Crystal record: WMoAl4 (F222)

WMoAl4 was derived from TiTaAl4 (F222; itself made from TiSi2 by substitution) by replacing Ta by W, then replacing W by Mo, then replacing Ti by W.

We optimised the atoms and lattice with plane-wave PBE in VASP, keeping the symmetry. For comparison we relaxed it with the machine-learned potential SevenNet-l3i5.

Computing times, on virtual CPUs of a shared server
Method | k-points | One run
PBE (VASP) | 9×9×9 | 1.9 min on 2 CPUs
SevenNet-l3i5 | n/a | 1.3 s on 1 CPU
One run is the wall time to compute the 6-atom cell from scratch, at fixed geometry with those k-points, plus any analysis of its bands, orbitals and charges, which differs between methods.

A machine-learned potential finds that this structure, once disturbed, distorts and gains at least 26 meV per atom. The density of states is a broadened average over interpolated bands, and can be 20% or more from the value at the Fermi level itself.

The crystal is orthorhombic (F222). Its primitive cell in POSCAR format:
WMoAl4
1.0
0 4.1713 4.4837
2.477 0 4.4837
2.477 4.1713 0
Al W Mo
4 1 1
Direct
0.8326 0.1674 0.8326
0.1674 0.8326 0.1674
0.082 0.418 0.082
0.418 0.082 0.418
0.5 0.5 0.5
0.75 0.75 0.75

At 0 K, SevenNet-l3i5 finds it unstable, with imaginary vibration at the zone centre (down to 64i cm⁻¹).

Property | Method and value
Formation energy (eV/atom) | PBE gives −0.138, SevenNet-l3i5 gives −0.189
Volume per atom (Å³) | PBE gives 15.44, SevenNet-l3i5 gives 15.52
Density of states at E_F (states/eV per atom) | PBE gives 0.45

It has no band gap in PBE, and the states at the Fermi level are mainly Mo d and W d.